Relaxed structures: NaI

In NaI, every Na atom was replaced by Li, K or Rb. Each began in the structure of NaI, and the atoms and the lattice relaxed within its symmetry.

NaI (Fm-3m), relaxed in PW91 (Quantum ESPRESSO):
{"group": "Fm-3m", "cell": {"a": 6.531}, "sites": [["I", "4b", 0, 0, 0.5], ["Na", "4a", 0, 0, 0]]}

NaI (Fm-3m), relaxed in revPBE+D3(BJ) (CP2K):
{"group": "Fm-3m", "cell": {"a": 6.369}, "sites": [["I", "4b", 0, 0, 0.5], ["Na", "4a", 0, 0, 0]]}

LiI (Fm-3m), relaxed in PW91 (Quantum ESPRESSO):
{"group": "Fm-3m", "cell": {"a": 6.017}, "sites": [["I", "4b", 0, 0, 0.5], ["Li", "4a", 0, 0, 0]]}

LiI (Fm-3m), relaxed in revPBE+D3(BJ) (CP2K):
{"group": "Fm-3m", "cell": {"a": 5.829}, "sites": [["I", "4b", 0, 0, 0.5], ["Li", "4a", 0, 0, 0]]}

KI (Fm-3m), relaxed in PW91 (Quantum ESPRESSO):
{"group": "Fm-3m", "cell": {"a": 7.172}, "sites": [["I", "4b", 0, 0, 0.5], ["K", "4a", 0, 0, 0]]}

KI (Fm-3m), relaxed in revPBE+D3(BJ) (CP2K):
{"group": "Fm-3m", "cell": {"a": 7.034}, "sites": [["I", "4b", 0, 0, 0.5], ["K", "4a", 0, 0, 0]]}

RbI (Fm-3m), relaxed in PW91 (Quantum ESPRESSO):
{"group": "Fm-3m", "cell": {"a": 7.476}, "sites": [["I", "4b", 0, 0, 0.5], ["Rb", "4a", 0, 0, 0]]}

RbI (Fm-3m), relaxed in revPBE+D3(BJ) (CP2K):
{"group": "Fm-3m", "cell": {"a": 7.397}, "sites": [["I", "4b", 0, 0, 0.5], ["Rb", "4a", 0, 0, 0]]}
